Crystal record: BiPSe3 (P21/m)

This crystal was derived from BiAsSe3 (P21/m) by replacing As by P.

How was it computed?
VASP relaxed the cell in r2SCAN, with PBE PAW potentials (P, Se, Bi_d), a 450 eV cutoff, Gaussian smearing of 0.02 eV. That geometry also served for G0W0@r2SCAN (VASP).

Computing times, on virtual CPUs of a shared AMD EPYC server
Method | k-points | One run
r2SCAN (VASP) | 4×7×3 | not given
r2SCAN (GPAW) | 4×7×3 | 12 min on 8 CPUs
SCAN+rVV10 (VASP) | 4×7×3 | not given
PBE0 (VASP) | 3×4×2 | not given
HSE06 (VASP) | 3×4×2 | not given
G0W0@r2SCAN (VASP) | 2×4×1 | not given
One run is the wall time to compute the 10-atom cell from scratch, at fixed geometry with those k-points, plus any analysis of its bands, orbitals and charges, which differs between methods. Semilocal runs correct the energies, forces and stresses of HSE06 (VASP) for a coarse k-mesh, and a single run's time leaves them out.

A machine-learned potential finds that this structure, once disturbed, distorts and gains at least 33 meV per atom. The G0W0@r2SCAN k-mesh misses a band edge, which was reached by a step of 0.40 eV along the r2SCAN bands. Spin-orbit coupling is left out of the properties listed below, though the crystal holds Bi. The formation energy's elemental references include orthorhombic P.

Where are the atoms?
The crystal is monoclinic (P21/m). Its primitive cell in POSCAR format:
BiPSe3
1.0
6.124 0 0.0875
0 3.8737 0
-1.4687 0 11.05
P Se Bi
2 6 2
Direct
0.2651 0.75 0.4661
0.7349 0.25 0.5339
0.5897 0.75 0.3844
0.4103 0.25 0.6156
0.7601 0.75 0.0584
0.2399 0.25 0.9416
0.9131 0.75 0.6788
0.0869 0.25 0.3212
0.2045 0.75 0.131
0.7955 0.25 0.869

What is known of its stability?
At 0 K, the machine-learned potential PET-MAD-S 1.6 finds it unstable, with imaginary vibration at the zone centre (down to 140i cm⁻¹).

What does the calculation predict?
Method | Band gap (eV) | Formation energy (eV/atom) | Volume per atom (Å³) | Harmonic-mean hole mass (m_e)
r2SCAN | 0.41 | −0.113 | 26.26 | 0.27
G0W0@r2SCAN | 0.59 | n/a | n/a | n/a

In r2SCAN the gap is indirect; the valence edge is mainly Se p; the conduction edge is mainly P p and Bi p. PBE0 typically makes a semiconductor's gap 0.5 eV too wide. The hybrid PBE0 in the program VASP disagrees on the band gap, giving 1.19 eV. PBEsol in the program VASP disagrees on the band gap, giving 0.00 eV.